Relaxed structures: GdScO3

A uniaxial stress strained GdScO3 along [100]. Positive strain is tensile. The atoms and the rest of the lattice relaxed, so that the only stress is the imposed one.

GdScO3 (Pnma), spin-polarized, relaxed in PBE (VASP):
{"group": "Pnma", "cell": {"a": 5.783, "b": 8.025, "c": 5.517}, "sites": [["Gd", "4c", 0.0595, 0.75, 0.9813], ["O", "4c", 0.0523, 0.25, 0.6242], ["O", "8d", 0.1959, 0.0653, 0.1937], ["Sc", "4b", 0, 0, 0.5]]}

GdScO3 (Pnma), -3% uniaxial strain along [100], spin-polarized, relaxed in PBE (VASP):
{"group": "Pnma", "cell": {"a": 5.61, "b": 8.115, "c": 5.567}, "sites": [["Gd", "4c", 0.0537, 0.75, 0.9814], ["O", "4c", 0.0495, 0.25, 0.6231], ["O", "8d", 0.1981, 0.0666, 0.198], ["Sc", "4b", 0, 0, 0.5]]}

GdScO3 (Pnma), -1.5% uniaxial strain along [100], spin-polarized, relaxed in PBE (VASP):
{"group": "Pnma", "cell": {"a": 5.697, "b": 8.069, "c": 5.541}, "sites": [["Gd", "4c", 0.0567, 0.75, 0.9813], ["O", "4c", 0.051, 0.25, 0.6238], ["O", "8d", 0.1971, 0.066, 0.1959], ["Sc", "4b", 0, 0, 0.5]]}

GdScO3 (Pnma), +1.5% uniaxial strain along [100], spin-polarized, relaxed in PBE (VASP):
{"group": "Pnma", "cell": {"a": 5.87, "b": 7.98, "c": 5.495}, "sites": [["Gd", "4c", 0.0624, 0.75, 0.9817], ["O", "4c", 0.0531, 0.25, 0.6245], ["O", "8d", 0.1944, 0.0645, 0.1915], ["Sc", "4b", 0, 0, 0.5]]}

GdScO3 (Pnma), +3% uniaxial strain along [100], spin-polarized, relaxed in PBE (VASP):
{"group": "Pnma", "cell": {"a": 5.957, "b": 7.933, "c": 5.475}, "sites": [["Gd", "4c", 0.0651, 0.75, 0.9822], ["O", "4c", 0.0536, 0.25, 0.6246], ["O", "8d", 0.1927, 0.0635, 0.1893], ["Sc", "4b", 0, 0, 0.5]]}

GdScO3 (Pnma), +3% uniaxial strain along [100], other dimensions held, spin-polarized, relaxed in PBE (VASP):
{"group": "Pnma", "cell": {"a": 5.957, "b": 8.025, "c": 5.517}, "sites": [["Gd", "4c", 0.063, 0.75, 0.9816], ["O", "4c", 0.0541, 0.25, 0.6251], ["O", "8d", 0.1938, 0.0646, 0.1914], ["Sc", "4b", 0, 0, 0.5]]}
